Cs2PtCl4IBr (I4mm)

This crystal was modelled from Cs2IrCl4Br2 (I4/mmm) by replacing 50% of the Br by I in an ordered pattern, then replacing Ir by Pt.

How was it computed?
The geometry is from r2SCAN (VASP, 450 eV cutoff) under symmetry constraints. Single-point runs followed with the hybrid HSE06 (VASP). Values from PBEsol (VASP) follow a separate relaxation.

Computing times, on virtual CPUs of a shared Intel Xeon server
Method | k-points | One run
r2SCAN (VASP) | 6×6×6 | not given
r2SCAN (GPAW) | 6×6×6 | 4.6 min on 8 CPUs
PBEsol (VASP) | 6×6×6 | not given
revTPSS (VASP) | 6×6×6 | not given
HSE06 (VASP) | 6×6×6 | not given
One run is the wall time to compute the 9-atom cell from scratch, at fixed geometry with those k-points, plus any analysis of its bands, orbitals and charges, which differs between methods. HSE06 (VASP) takes its exact exchange from every second k-point along each axis.

Spin-orbit coupling is left out of the properties listed below, though the crystal holds I and Pt. The formation energy's elemental references include the Br2 molecule and the I2 molecule.

What does the calculation predict?
Band gap (eV): r2SCAN gives 1.39, HSE06 gives 2.12, PBEsol gives 1.11
Formation energy (eV/atom): r2SCAN gives −1.412, PBEsol gives −1.262
Volume per atom (Å³): r2SCAN gives 33.22, PBEsol gives 31.71
Harmonic-mean electron mass (m_e): r2SCAN gives 0.573, PBEsol gives 0.513

In r2SCAN the gap is indirect; the valence edge is mainly I p and Cl p. The machine-learned potential MACE-MPA-0 disagrees on the volume per atom, giving 37.11 Å³.

What is known of its stability?
At 0 K, the machine-learned potential MACE-MPA-0 finds no imaginary vibration in a supercell of 72 atoms.

Where are the atoms?
The crystal is tetragonal (I4mm). Its primitive cell in POSCAR format:
Cs2PtCl4IBr
1.0
-3.8911 3.8911 4.9363
3.8911 -3.8911 4.9363
3.8911 3.8911 -4.9363
Cl I Br Cs Pt
4 1 1 2 1
Direct
0.2113 0.2113 0.4256
0.7857 0.7857 0.5744
0.2113 0.7857 0
0.7857 0.2113 0
0.2689 0.2689 0
0.7435 0.7435 0
0.7472 0.2472 0.5
0.2472 0.7472 0.5
0.9993 0.9993 0